Magnetic moments of SrV2O4 (Cmc21)

The starting structure is that of BaFe2O4 (Cmc21), with Fe replaced by V, and Ba replaced by Sr.

VASP relaxed the atoms and the lattice in PBE+U, with PBE PAW potentials (O, V_pv, Sr_sv), a 520 eV cutoff, Gaussian smearing of 0.05 eV, U = 3.25 eV on V d and 3×3×4 k-points along the computed cell's own vectors. r2SCAN was run once at that geometry, with no U, from the same starting spins. The spins are collinear and spin–orbit coupling is left out, so no moment has an orbital part. An atom's moment is the part within a sphere round it, so the atoms' moments needn't add up to the cell's. In a test, such moments on V to Ni lay typically 0.2 to 0.4 μB from measured ordered moments. In a test, a search of spin orders like the one below ended with antiparallel spins for three in four known antiferromagnets, and with parallel ones for seven in eight ferromagnets.

Computing times, on virtual CPUs of a shared server
Method | k-points | Work | Runs | Total CPU time
PBE+U (VASP) | 3×3×4 | 1 cell of 28 atoms, relaxed | 4 | 5.1 h
r2SCAN (VASP) | 3×3×4 | 1 cell of 28 atoms, fixed geometry | 1 | 2.1 h
A total includes any relaxation, mostly from another method's geometry, and further runs for band edges, spin states, other properties or references, whose cells and meshes can differ.

The PBE+U formation energy is against the pure elements, each relaxed by the same method but with no U on V. It includes the fitted corrections of Wang et al. (2021) that the Materials Project uses: −0.687 eV for each O and −1.700 eV for each V. In a test on known compounds, such values lay typically 0.05 eV per atom from measured enthalpies, and over 0.18 in one case of ten. It doesn't show whether the crystal is stable against other compounds.

Net spin moment of the 28-atom cell: PBE+U gives 16.00 μB, r2SCAN gives 16.01 μB
Formation energy: PBE+U gives −2.605 eV/atom
Volume: PBE+U gives 15.48 Å³ per atom

In PBE+U the state given has parallel spins, and a gap at the computed k-points. Its spins started with sizes of 3 μB on V. The crystal was first relaxed from a start with parallel spins, and two other patterns of signs were then tried at that geometry. The first state is the one given. The nearest other had antiparallel spins that cancel, and lay 28 meV per atom of V above it. An order that wasn't tried may lie lower. The relaxation kept the symmetry of the atoms and their starting spins. Any distortions of under 0.02 Å were then averaged out.

The crystal is orthorhombic (Cmc21). Its 28-atom cell in fractional coordinates:
a, b, c = 10.554, 10.554, 5.405 Å; α, β, γ = 90°, 90°, 133.95°
O 0.2739 0.7261 0.879
O 0.7261 0.2739 0.379
O 0.4353 0.5647 0.777
O 0.5647 0.4353 0.277
O 0.4964 0.0889 0.8957
O 0.5036 0.9111 0.3957
O 0.9111 0.5036 0.8957
O 0.0889 0.4964 0.3957
O 0.3181 0.0614 0.3845
O 0.6819 0.9386 0.8845
O 0.9386 0.6819 0.3845
O 0.0614 0.3181 0.8845
O 0.1781 0.2603 0.3834
O 0.8219 0.7397 0.8834
O 0.7397 0.8219 0.3834
O 0.2603 0.1781 0.8834
V 0.497 0.0758 0.2528
V 0.503 0.9242 0.7528
V 0.9242 0.503 0.2528
V 0.0758 0.497 0.7528
V 0.3197 0.2282 0.2313
V 0.6803 0.7718 0.7313
V 0.7718 0.6803 0.2313
V 0.2282 0.3197 0.7313
Sr 0.6282 0.3718 0.7104
Sr 0.3718 0.6282 0.2104
Sr 0.1294 0.8706 0.7532
Sr 0.8706 0.1294 0.2532

Spin moments in μB, in the same order of atoms:
PBE+U: −0.02 −0.02 −0.02 −0.02 −0.01 −0.01 −0.01 −0.01 −0.01 −0.01 −0.01 −0.01 −0.02 −0.02 −0.02 −0.02 1.90 1.90 1.90 1.90 1.91 1.91 1.91 1.91 0.01 0.01 0.01 0.01
r2SCAN: −0.02 −0.02 −0.02 −0.02 −0.01 −0.01 −0.01 −0.01 −0.01 −0.01 −0.01 −0.01 −0.02 −0.02 −0.02 −0.02 1.85 1.85 1.85 1.85 1.87 1.87 1.87 1.87 0.01 0.01 0.01 0.01